Relaxed structures: Cs2PbCdCl6

In Cs2PbCdCl6, one Cl atom in 24 (next to 1 Cd and 1 Pb) was replaced by S or Se. All runs used one cell of 40 atoms, in which the atoms and the lattice relaxed.

Cs2PbCdCl6 (P4/mmm), relaxed in PBE (VASP):
{"group": "P4/mmm", "cell": {"a": 7.77, "c": 5.605}, "sites": [["Cd", "1b", 0, 0, 0.5], ["Cl", "1a", 0, 0, 0], ["Cl", "1c", 0.5, 0.5, 0], ["Cl", "4k", 0.2391, 0.2391, 0.5], ["Cs", "2f", 0, 0.5, 0], ["Pb", "1d", 0.5, 0.5, 0.5]]}

S substituting for Cl (next to 1 Cd and 1 Pb) in Cs2PbCdCl6 (P4/mmm), 1 in 24, spin-polarized, relaxed in PBE (VASP):
{"group": "Fmm2", "cell": {"a": 11.225, "b": 22.015, "c": 21.869}, "sites": [["Cd", "4a", 0, 0, 0.2523], ["Cd", "4a", 0, 0, 0.7486], ["Cd", "8c", 0, 0.2499, 0.9993], ["Cl", "4a", 0, 0, 0.1353], ["Cl", "4a", 0, 0, 0.6283], ["Cl", "4a", 0, 0, 0.8724], ["Cl", "8b", 0.25, 0.25, 0.249], ["Cl", "8b", 0.25, 0.25, 0.4993], ["Cl", "8c", 0, 0.1202, 0.7508], ["Cl", "8c", 0, 0.1216, 0.2547], ["Cl", "8c", 0, 0.1301, 0.0068], ["Cl", "8c", 0, 0.1304, 0.4898], ["Cl", "8c", 0, 0.2417, 0.8799], ["Cl", "8c", 0, 0.2424, 0.6185], ["Cl", "8d", 0.2402, 0, 0.7484], ["Cl", "8d", 0.2494, 0, 0.0045], ["Cs", "16e", 0.2455, 0.1239, 0.8742], ["Cs", "16e", 0.2457, 0.1233, 0.6254], ["Pb", "4a", 0, 0, 0.0017], ["Pb", "4a", 0, 0, 0.4947], ["Pb", "8c", 0, 0.2495, 0.7496], ["S", "4a", 0, 0, 0.3676]]}

Se substituting for Cl (next to 1 Cd and 1 Pb) in Cs2PbCdCl6 (P4/mmm), 1 in 24, spin-polarized, relaxed in PBE (VASP):
{"group": "Fmm2", "cell": {"a": 11.266, "b": 22.011, "c": 22.042}, "sites": [["Cd", "4a", 0, 0, 0.25], ["Cd", "4a", 0, 0, 0.752], ["Cd", "8c", 0, 0.2494, 0.5011], ["Cl", "4a", 0, 0, 0.1274], ["Cl", "4a", 0, 0, 0.3698], ["Cl", "4a", 0, 0, 0.8667], ["Cl", "8b", 0.25, 0.25, 0.0013], ["Cl", "8b", 0.25, 0.25, 0.2513], ["Cl", "8c", 0, 0.1199, 0.2478], ["Cl", "8c", 0, 0.1216, 0.7452], ["Cl", "8c", 0, 0.1301, 0.515], ["Cl", "8c", 0, 0.1308, 0.9927], ["Cl", "8c", 0, 0.2395, 0.3824], ["Cl", "8c", 0, 0.2412, 0.1206], ["Cl", "8d", 0.2392, 0, 0.253], ["Cl", "8d", 0.2491, 0, 0.9931], ["Cs", "16e", 0.2408, 0.1262, 0.1249], ["Cs", "16e", 0.2477, 0.1236, 0.3737], ["Pb", "4a", 0, 0, 0.4988], ["Pb", "4a", 0, 0, 0.9993], ["Pb", "8c", 0, 0.249, 0.2508], ["Se", "4a", 0, 0, 0.6329]]}
